Crystal record: Mg2Fe9ZnO16 (C222)

The starting structure is that of Mn9Zn3O16 (P-4m2), with Mn replaced by Fe, and the Zn on one of its sites replaced by Mg.

VASP relaxed the atoms and the lattice in PBE+U, with PBE PAW potentials (O, Mg, Fe_pv, Zn), a 520 eV cutoff, Gaussian smearing of 0.05 eV, U = 5.3 eV on Fe d and 4×4×3 k-points along the computed cell's own vectors. r2SCAN was run once at that geometry, with no U, from the same starting spins. The spins are collinear and spin–orbit coupling is left out, so no moment has an orbital part. An atom's moment is the part within a sphere round it, so the atoms' moments needn't add up to the cell's. In a test, such moments on V to Ni lay typically 0.2 to 0.4 μB from measured ordered moments. In a test, a search of spin orders like the one below ended with antiparallel spins for three in four known antiferromagnets, and with parallel ones for seven in eight ferromagnets.

Computing times, on virtual CPUs of a shared Intel Xeon server
Method | k-points | Work | Runs | Total CPU time
PBE+U (VASP) | 4×4×3 | 1 cell of 28 atoms, relaxed | 8 | 21 h
r2SCAN (VASP) | 4×4×3 | 1 cell of 28 atoms, fixed geometry | 1 | 2.5 h
A total includes any relaxation, mostly from another method's geometry, and further runs for band edges, spin states, other properties or references, whose cells and meshes can differ.

The relaxed crystal lies within 0.1 Å of the higher symmetry P-4m2. In a test of crystals so near a higher symmetry, about one in twenty had stopped over 1 meV per atom short of its minimum. The PBE+U formation energy is against the pure elements, each relaxed by the same method but with no U on Fe. It includes the fitted corrections of Wang et al. (2021) that the Materials Project uses: −0.687 eV for each O and −2.256 eV for each Fe. In a test on known compounds, such values lay typically 0.05 eV per atom from measured enthalpies, and over 0.18 in one case of ten. It doesn't show whether the crystal is stable against other compounds.

The crystal is orthorhombic (C222). Its 28-atom cell in JSON:
{"lattice_angstrom": [[6.0411, 0.0166, 0.0], [0.0166, 6.0411, 0.0], [0.0, 0.0, 8.5712]], "species": ["O", "O", "O", "O", "O", "O", "O", "O", "O", "O", "O", "O", "O", "O", "O", "O", "Mg", "Mg", "Fe", "Fe", "Fe", "Fe", "Fe", "Fe", "Fe", "Fe", "Fe", "Zn"], "fractional": [[0.9992, 0.2303, 0.1141], [0.4993, 0.7293, 0.6147], [0.7734, 0.5013, 0.861], [0.2707, 0.0009, 0.3651], [0.2266, 0.4987, 0.861], [0.7293, 0.9991, 0.3651], [0.0008, 0.7697, 0.1141], [0.5007, 0.2707, 0.6147], [0.0009, 0.2707, 0.6349], [0.5013, 0.7734, 0.139], [0.2303, 0.9992, 0.8859], [0.7293, 0.4993, 0.3853], [0.7697, 0.0008, 0.8859], [0.2707, 0.5007, 0.3853], [0.9991, 0.7293, 0.6349], [0.4987, 0.2266, 0.139], [0.5, 0.0, 0.7493], [0.0, 0.5, 0.2507], [0.9998, 0.2484, 0.8745], [0.4997, 0.7497, 0.3768], [0.7497, 0.4997, 0.6232], [0.2484, 0.9998, 0.1255], [0.7516, 0.0002, 0.1255], [0.2503, 0.5003, 0.6232], [0.0002, 0.7516, 0.8745], [0.5003, 0.2503, 0.3768], [0.5, 0.5, 0.0], [0.0, 0.0, 0.5]]}

Spin moments in μB, in the same order of atoms:
PBE+U: 0.09 0.09 0.10 0.08 −0.07 −0.08 −0.08 −0.08 0.08 0.10 0.09 0.09 −0.08 −0.08 −0.08 −0.07 0.00 0.00 4.30 4.30 4.30 4.30 −4.29 −4.29 −4.29 −4.29 3.72 0.00
r2SCAN: 0.10 0.10 0.16 0.10 −0.02 −0.10 −0.10 −0.11 0.10 0.16 0.10 0.10 −0.10 −0.11 −0.10 −0.02 0.00 0.00 4.09 4.10 4.10 4.09 −4.09 −4.10 −4.09 −4.10 3.78 0.00

Property | Method and value
Net spin moment of the 28-atom cell | PBE+U gives 4.00 μB, r2SCAN gives 4.14 μB
Formation energy | PBE+U gives −1.911 eV/atom
Volume | PBE+U gives 11.17 Å³ per atom

In PBE+U the state given has antiparallel spins that don't cancel, and a gap at the computed k-points. Its spins started with sizes of 5 μB on Fe. The crystal was first relaxed from a start with parallel spins, and two other patterns of signs were then tried at that geometry. The lower lay 23 meV per atom of Fe below the first state, so it was relaxed in its turn and is the one given. The first had parallel spins, with a net moment of 44.00 μB for this cell. An order that wasn't tried may lie lower. The relaxation kept the symmetry of the atoms and their starting spins. Any distortions of under 0.02 Å were then averaged out. The crystal started in the space group P-4m2 and ended in C222. That change may belong to this one state at 0 K, and need not be seen in a sample.